Relaxed structures: LuAuAl

One point defect at a time was put into LuAuAl: Lu vacancy; Al interstitial. The perfect cell has 27 atoms. Its lattice was held, and the atoms relaxed.

LuAuAl (P31m), relaxed in r2SCAN:
{"group": "P31m", "cell": {"a": 7.103, "c": 4.08}, "sites": [["Al", "3c", 0, 0.2422, 0.4998], ["Au", "1a", 0, 0, 0.9996], ["Au", "2b", "1/3", "2/3", 0.5001], ["Lu", "3c", 0, 0.5849, 0.0002]]}

A neutral Lu vacancy in LuAuAl (P31m), 27-atom cell, relaxed in r2SCAN:
26
Lattice="-7.1025 0 -4.0796 3.5513 6.151 -4.0796 3.5513 -6.151 -4.0796" pbc="T T T"
Al -0.857 -1.476 -10.184
Al 1.706 0.004 -10.184
Al -0.885 1.533 -10.212
Lu -2.106 -3.58 -8.154
Lu 1.466 -2.539 -8.186
Lu -2.974 -0.005 -8.173
Au -0.012 0.02 -8.167
Lu 4.154 0.034 -8.154
Lu 1.491 2.573 -8.173
Lu -2.083 3.608 -8.123
Au 0.016 -4.088 -6.16
Au 3.532 -2.058 -6.16
Au -3.579 -2.057 -6.095
Al -0.829 -1.501 -6.141
Al 1.714 -0.032 -6.141
Al -0.844 1.462 -6.116
Au -3.558 2.041 -6.104
Au 3.571 2.071 -6.095
Au 0.011 4.102 -6.104
Au 3.535 -6.123 -4.069
Au 0.048 -0.082 -4.081
Lu -2.913 -0.012 -4.077
Lu 1.467 2.516 -4.077
Al -0.825 -1.493 -2.034
Al 1.706 -0.032 -2.034
Al -0.873 1.512 -2.027

A neutral Lu vacancy in LuAuAl (P31m), 27-atom cell, relaxed in PBEsol:
26
Lattice="-7.0927 0 -4.0226 3.5463 6.1424 -4.0226 3.5463 -6.1424 -4.0226" pbc="T T T"
Al -0.898 1.555 -10.09
Al -0.861 -1.498 -10.045
Al 1.728 -0.003 -10.045
Lu 1.464 -2.536 -8.061
Lu -2.957 -0.001 -8.058
Au -0.009 0.016 -8.051
Lu 1.48 2.56 -8.058
Lu -2.098 -3.584 -8.039
Lu 4.153 0.025 -8.039
Lu -2.08 3.603 -8.025
Au 0.013 -4.083 -6.059
Au 3.529 -2.053 -6.059
Al 2.654 -4.598 -6.001
Au -3.568 -2.054 -6.02
Al -0.836 -1.52 -6.041
Al 1.734 -0.036 -6.041
Al -0.859 1.487 -6.031
Au -3.55 2.04 -6.022
Au 3.563 2.063 -6.02
Au 0.008 4.095 -6.022
Au 3.535 -6.123 -4.019
Au 0.029 -0.051 -4.021
Lu -2.914 -0.01 -4.02
Lu 1.466 2.519 -4.02
Al -0.832 -1.516 -2.018
Al 1.729 -0.037 -2.018

A neutral Al interstitial in LuAuAl (P31m), 27-atom cell, relaxed in r2SCAN:
28
Lattice="-7.1025 0 -4.0796 3.5513 6.151 -4.0796 3.5513 -6.151 -4.0796" pbc="T T T"
Al -0.721 -1.249 -10.398
Al 1.822 -0.151 -9.979
Al -1.042 1.503 -9.979
Lu -1.909 -3.307 -8.887
Lu 1.414 -2.587 -8.211
Lu -2.948 -0.069 -8.211
Au -3.351 -5.805 -8.11
Au -0.013 -0.023 -8.097
Lu 4.262 0.226 -8.097
Lu -1.935 3.804 -8.097
Lu 1.569 2.717 -7.756
Al -2.272 -3.935 -6.391
Au 3.487 -1.904 -6.39
Au -3.392 2.068 -6.39
Au 0.115 -3.997 -6.065
Au -3.519 -1.899 -6.065
Al -0.87 -1.508 -6.072
Al 1.717 0.051 -6.112
Al -0.814 1.513 -6.112
Au 3.625 2.192 -5.906
Au 0.086 4.235 -5.906
Au -0.001 -0.002 -4.056
Lu 1.468 2.543 -4.1
Lu 1.571 -2.496 -4.045
Lu -2.947 0.113 -4.045
Al 1.789 0.054 -2.079
Al -0.848 1.577 -2.079
Al -0.763 -1.322 -1.867

A neutral Al interstitial in LuAuAl (P31m), 27-atom cell, relaxed in PBEsol:
28
Lattice="-7.0927 0 -4.0226 3.5463 6.1424 -4.0226 3.5463 -6.1424 -4.0226" pbc="T T T"
Al -0.724 -1.255 -10.275
Al 1.843 -0.157 -9.811
Al -1.058 1.518 -9.811
Lu -1.902 -3.294 -8.774
Lu 1.393 -2.59 -8.102
Lu -2.939 -0.089 -8.102
Au -3.338 -5.781 -7.999
Au -0.018 -0.031 -7.985
Lu 4.272 0.241 -7.976
Lu -1.928 3.82 -7.976
Lu 1.567 2.714 -7.649
Al -2.286 -3.959 -6.313
Au 3.48 -1.902 -6.321
Au -3.387 2.062 -6.321
Au 0.106 -3.992 -5.974
Au -3.51 -1.904 -5.974
Al -0.875 -1.515 -5.987
Al 1.733 0.054 -6.033
Al -0.82 1.527 -6.033
Au 3.613 2.193 -5.811
Au 0.093 4.226 -5.811
Lu 1.57 -2.489 -3.989
Au -0.003 -0.005 -4
Lu -2.941 0.115 -3.989
Lu 1.457 2.524 -4.044
Al 1.804 0.059 -2.056
Al -0.851 1.592 -2.056
Al -0.767 -1.328 -1.824
